Relaxed structures: Li7TaO6

Biaxial strain was applied to Li7TaO6 in the (11-20) plane. Positive strain is tensile. The atoms and the rest of the lattice relaxed, so that the only stress is the imposed one.

Li7TaO6 (R3), relaxed in r2SCAN+SOC:
{"group": "R3", "cell": {"a": 5.516, "c": 14.571}, "sites": [["Li", "3a", 0, 0, 0.9994], ["Li", "9b", 0.0059, 0.3893, 0.4612], ["Li", "9b", 0.0163, 0.7292, 0.5634], ["O", "9b", 0.0488, 0.6766, 0.0942], ["O", "9b", 0.0556, 0.3539, 0.9314], ["Ta", "3a", 0, 0, 0.3468]]}

Li7TaO6 (R3), -0.75% biaxial strain in the (11-20) plane, relaxed in r2SCAN:
14
Lattice="4.1754 -2.879 2.77 0.4025 -5.7514 -0.0055 4.1778 -2.8842 -2.779" pbc="T T T"
Li 4.754 -6.195 -2.154
O 3.454 -4.695 -2.113
O 3.927 -7.399 -0.838
O 6.136 -5.738 -0.76
Li 4.84 -4.255 -0.849
Li 2.734 -5.84 -0.708
Ta 5.718 -7.523 -0.008
Li 3.243 -7.313 1.036
O 4.981 -3.521 0.954
O 2.123 -5.677 1.129
Li 6.164 -5.098 1.088
Li 3.886 -4.986 1.545
O 4.981 -6.623 1.602
Li 4.168 -2.891 2.752

Li7TaO6 (R3), -0.75% biaxial strain in the (11-20) plane, relaxed in PBEsol:
14
Lattice="4.1716 -2.8707 2.7738 0.394 -5.7468 -0.0058 4.1741 -2.8761 -2.7831" pbc="T T T"
Li 4.751 -6.188 -2.156
O 3.447 -4.686 -2.117
O 3.917 -7.389 -0.839
O 6.13 -5.726 -0.761
Li 4.831 -4.24 -0.848
Li 2.724 -5.826 -0.71
Ta 5.708 -7.51 -0.008
Li 3.235 -7.307 1.035
O 4.976 -3.51 0.955
O 2.113 -5.668 1.13
Li 6.159 -5.09 1.091
Li 3.875 -4.975 1.545
O 4.973 -6.613 1.604
Li 4.163 -2.884 2.754

Li7TaO6 (R3), -0.75% biaxial strain in the (11-20) plane, relaxed in r2SCAN+SOC:
14
Lattice="4.1745 -2.8782 2.7698 0.402 -5.7503 -0.0055 4.177 -2.8833 -2.7788" pbc="T T T"
Li 4.753 -6.194 -2.153
O 3.453 -4.694 -2.113
O 3.926 -7.398 -0.838
O 6.135 -5.737 -0.76
Li 4.839 -4.253 -0.849
Li 2.733 -5.838 -0.707
Ta 5.717 -7.521 -0.008
Li 3.242 -7.311 1.036
O 4.98 -3.519 0.954
O 2.122 -5.675 1.129
Li 6.163 -5.097 1.088
Li 3.885 -4.985 1.544
O 4.98 -6.622 1.602
Li 4.167 -2.89 2.751

Li7TaO6 (R3), -1.5% biaxial strain in the (11-20) plane, relaxed in r2SCAN:
14
Lattice="4.1426 -2.8542 2.7831 0.3994 -5.7079 -0.0118 4.1474 -2.8654 -2.8018" pbc="T T T"
Li 4.735 -6.16 -2.178
O 3.441 -4.669 -2.14
Li 4.799 -4.227 -0.862
O 3.886 -7.334 -0.836
O 6.103 -5.687 -0.763
Li 2.708 -5.782 -0.714
Ta 5.674 -7.469 -0.017
O 4.937 -3.503 0.948
Li 3.213 -7.249 1.03
O 2.099 -5.624 1.129
Li 6.118 -5.054 1.087
O 4.952 -6.578 1.607
Li 3.859 -4.956 1.551
Li 4.123 -2.872 2.742

Li7TaO6 (R3), -1.5% biaxial strain in the (11-20) plane, relaxed in PBEsol:
14
Lattice="4.1389 -2.8457 2.7871 0.391 -5.7034 -0.0126 4.1437 -2.8577 -2.8067" pbc="T T T"
Li 4.732 -6.153 -2.181
O 3.435 -4.661 -2.145
Li 4.79 -4.213 -0.862
O 3.875 -7.322 -0.836
O 6.097 -5.674 -0.764
Li 2.698 -5.768 -0.717
Ta 5.664 -7.456 -0.017
O 4.932 -3.492 0.949
Li 3.205 -7.243 1.028
O 2.089 -5.615 1.13
Li 6.115 -5.046 1.089
O 4.944 -6.568 1.609
Li 3.848 -4.945 1.551
Li 4.117 -2.865 2.743

Li7TaO6 (R3), -1.5% biaxial strain in the (11-20) plane, relaxed in r2SCAN+SOC:
14
Lattice="4.1417 -2.8533 2.7828 0.399 -5.7068 -0.0119 4.1466 -2.8646 -2.8016" pbc="T T T"
Li 4.734 -6.159 -2.178
O 3.44 -4.667 -2.14
Li 4.798 -4.226 -0.862
O 3.885 -7.332 -0.835
O 6.101 -5.686 -0.763
Li 2.707 -5.781 -0.714
Ta 5.673 -7.467 -0.017
O 4.936 -3.501 0.948
Li 3.212 -7.248 1.03
O 2.098 -5.623 1.129
Li 6.117 -5.053 1.087
O 4.951 -6.577 1.607
Li 3.858 -4.955 1.551
Li 4.122 -2.871 2.742

Li7TaO6 (R3), -2.25% biaxial strain in the (11-20) plane, relaxed in r2SCAN:
14
Lattice="4.1098 -2.8288 2.7972 0.3964 -5.6644 -0.0192 4.1171 -2.8472 -2.8267" pbc="T T T"
Li 4.717 -6.127 -2.204
O 3.429 -4.644 -2.17
Li 4.757 -4.2 -0.878
O 3.843 -7.266 -0.832
O 6.07 -5.635 -0.767
Li 2.68 -5.722 -0.722
Ta 5.63 -7.415 -0.027
O 4.893 -3.485 0.942
Li 3.183 -7.184 1.024
O 2.074 -5.569 1.129
Li 6.075 -5.011 1.085
O 4.924 -6.535 1.613
Li 3.832 -4.927 1.558
Li 4.078 -2.852 2.729

Li7TaO6 (R3), -2.25% biaxial strain in the (11-20) plane, relaxed in PBEsol:
14
Lattice="4.1061 -2.8202 2.8016 0.388 -5.6599 -0.0204 4.1135 -2.8398 -2.8325" pbc="T T T"
Li 4.715 -6.121 -2.209
O 3.423 -4.637 -2.177
Li 4.747 -4.186 -0.878
O 3.833 -7.253 -0.833
O 6.064 -5.622 -0.768
Li 2.669 -5.707 -0.725
Ta 5.62 -7.401 -0.028
O 4.887 -3.475 0.942
Li 3.175 -7.178 1.022
O 2.063 -5.56 1.13
Li 6.072 -5.002 1.087
O 4.917 -6.525 1.615
Li 3.821 -4.917 1.558
Li 4.071 -2.846 2.729

Li7TaO6 (R3), -2.25% biaxial strain in the (11-20) plane, relaxed in r2SCAN+SOC:
14
Lattice="4.109 -2.8279 2.797 0.3959 -5.6633 -0.0193 4.1163 -2.8464 -2.8265" pbc="T T T"
Li 4.716 -6.126 -2.204
O 3.427 -4.643 -2.171
Li 4.756 -4.198 -0.877
O 3.843 -7.265 -0.832
O 6.068 -5.634 -0.767
Li 2.679 -5.721 -0.722
Ta 5.628 -7.413 -0.027
O 4.892 -3.484 0.941
Li 3.182 -7.183 1.023
O 2.073 -5.568 1.129
Li 6.074 -5.01 1.085
O 4.923 -6.533 1.612
Li 3.831 -4.925 1.558
Li 4.077 -2.851 2.729

Li7TaO6 (R3), -2.25% biaxial strain in the (11-20) plane, other dimensions held, relaxed in r2SCAN:
14
Lattice="4.1135 -2.8381 2.758 0.3964 -5.6645 0 4.1135 -2.8381 -2.758" pbc="T T T"
Li 4.698 -6.1 -2.128
O 3.419 -4.626 -2.091
O 3.853 -7.286 -0.824
Li 4.764 -4.195 -0.839
Li 2.688 -5.742 -0.692
O 6.06 -5.638 -0.745
Ta 5.635 -7.416 0.002
Li 3.19 -7.198 1.024
O 4.895 -3.484 0.952
O 2.093 -5.592 1.115
Li 6.063 -5.02 1.09
Li 3.834 -4.921 1.546
O 4.91 -6.528 1.616
Li 4.087 -2.835 2.731

Li7TaO6 (R3), -2.25% biaxial strain in the (11-20) plane, other dimensions held, relaxed in PBEsol:
14
Lattice="4.1098 -2.83 2.7615 0.3881 -5.66 0 4.1098 -2.83 -2.7615" pbc="T T T"
Li 4.694 -6.092 -2.13
O 3.413 -4.617 -2.095
O 3.843 -7.275 -0.825
Li 4.754 -4.182 -0.837
Li 2.678 -5.728 -0.694
O 6.054 -5.626 -0.745
Ta 5.625 -7.402 0.002
Li 3.183 -7.193 1.024
O 4.89 -3.474 0.954
O 2.083 -5.585 1.116
Li 6.059 -5.012 1.093
Li 3.823 -4.91 1.546
O 4.902 -6.518 1.619
Li 4.081 -2.828 2.733

Li7TaO6 (R3), -2.25% biaxial strain in the (11-20) plane, other dimensions held, relaxed in r2SCAN+SOC:
14
Lattice="4.1126 -2.8372 2.7578 0.3959 -5.6634 0 4.1126 -2.8372 -2.7578" pbc="T T T"
Li 4.697 -6.098 -2.127
O 3.418 -4.625 -2.091
O 3.852 -7.284 -0.824
Li 4.762 -4.194 -0.839
Li 2.687 -5.741 -0.692
O 6.058 -5.637 -0.744
Ta 5.634 -7.414 0.002
Li 3.189 -7.197 1.024
O 4.894 -3.483 0.952
O 2.092 -5.591 1.115
Li 6.062 -5.019 1.09
Li 3.833 -4.92 1.545
O 4.909 -6.527 1.616
Li 4.086 -2.834 2.73
